Relaxed structures: SnF2

In SnF2, one Sn atom in 8 was replaced by In, Sb or Bi. All runs used one cell of 24 atoms, in which the atoms and the lattice relaxed.

In substituting for Sn in SnF2 (P41212), 1 in 8, spin-polarized, relaxed in PBEsol (GPAW):
{"group": "C2", "cell": {"a": 17.693, "b": 7.145, "c": 7.141, "beta": 113.39}, "sites": [["F", "4c", 0.0357, 0.3038, 0.7305], ["F", "4c", 0.0381, 0.7942, 0.2394], ["F", "4c", 0.0876, 0.437, 0.1374], ["F", "4c", 0.0914, 0.9548, 0.6484], ["F", "4c", 0.1532, 0.5699, 0.7111], ["F", "4c", 0.1692, 0.0444, 0.2212], ["F", "4c", 0.2106, 0.6829, 0.4054], ["F", "4c", 0.2145, 0.2093, 0.9088], ["In", "2b", 0, 0.7471, 0.5], ["Sn", "2a", 0, 0.2278, 0], ["Sn", "4c", 0.1251, 0.254, 0.6096], ["Sn", "4c", 0.1252, 0.745, 0.1075], ["Sn", "4c", 0.2472, 0.7674, 0.7422]]}

Sb substituting for Sn in SnF2 (P41212), 1 in 8, spin-polarized, relaxed in PBEsol (GPAW):
{"group": "C2", "cell": {"a": 17.71, "b": 7.231, "c": 6.984, "beta": 110.03}, "sites": [["F", "4c", 0.0315, 0.3362, 0.7201], ["F", "4c", 0.0323, 0.7965, 0.2288], ["F", "4c", 0.0734, 0.972, 0.6154], ["F", "4c", 0.088, 0.4579, 0.1263], ["F", "4c", 0.1586, 0.054, 0.2477], ["F", "4c", 0.1862, 0.5176, 0.7806], ["F", "4c", 0.1921, 0.1654, 0.902], ["F", "4c", 0.2054, 0.6845, 0.4074], ["Sb", "2b", 0, 0.7413, 0.5], ["Sn", "2a", 0, 0.2536, 0], ["Sn", "4c", 0.1245, 0.2618, 0.6068], ["Sn", "4c", 0.1298, 0.7571, 0.1154], ["Sn", "4c", 0.246, 0.2496, 0.236]]}
